Crystal record: In3AlSb2As2 (C2)

This crystal was modelled from In3AlP2As2 (C2; itself made from InP by substitution) by replacing P by Sb.

Method
Structure relaxed by r2SCAN in the program VASP. Also run on that structure: the hybrid PBEsol0 (PySCF). Relaxed separately: PBEsol (VASP).

Computing times, on virtual CPUs of a shared Intel Xeon server
Method | k-points | One run
r2SCAN (VASP) | 5×5×5 | not given
r2SCAN (GPAW) | 5×5×5 | 11 min on 8 CPUs
PBEsol (VASP) | 5×5×5 | not given
rSCAN (GPAW) | 5×5×5 | 7.9 min on 4 CPUs
PBEsol0 (PySCF) | 3×3×3 | not given
One run is the wall time to compute the 8-atom cell from scratch, at fixed geometry with those k-points, plus any analysis of its bands, orbitals and charges, which differs between methods.

The hardness isn't simulated, but is estimated as 0.151 times the shear modulus, by Teter's empirical rule. In tests on known covalent crystals, that was typically within 20% of the measured hardness, and at times 50% off. It leaves out the hardening of real samples by alloying, dopants and other defects.

Properties
Property | Method and value
Band gap (eV) | r2SCAN gives 0.49, PBEsol0 gives 1.14, PBEsol gives 0.04
Formation energy (eV/atom) | r2SCAN gives −0.335, PBEsol gives −0.158
Volume per atom (Å³) | r2SCAN gives 30.11, PBEsol gives 29.80
Bulk modulus (GPa) | PBEsol gives 51
Vickers hardness estimate (GPa) | PBEsol gives 3.8

In r2SCAN the gap is direct; the valence edge is mainly Sb p and As p; the conduction edge is mainly In s, As s and Sb s.

Stability
At 0 K, PBEsol finds no imaginary vibration at the zone centre.

Structure
data_In3AlSb2As2
_symmetry_space_group_name_H-M 'C2'
_symmetry_Int_Tables_number 5
_cell_length_a 13.838
_cell_length_b 6.235
_cell_length_c 6.227
_cell_angle_alpha 90
_cell_angle_beta 116.3
_cell_angle_gamma 90
loop_
_atom_site_label
_atom_site_fract_x
_atom_site_fract_y
_atom_site_fract_z
Al1 0 0.0262 0
Sb1 0.1203 0.7622 0.3585
As1 0.38 0.7387 0.1181
In1 0.2501 0.4975 0.2277
In2 0 0.477 0.5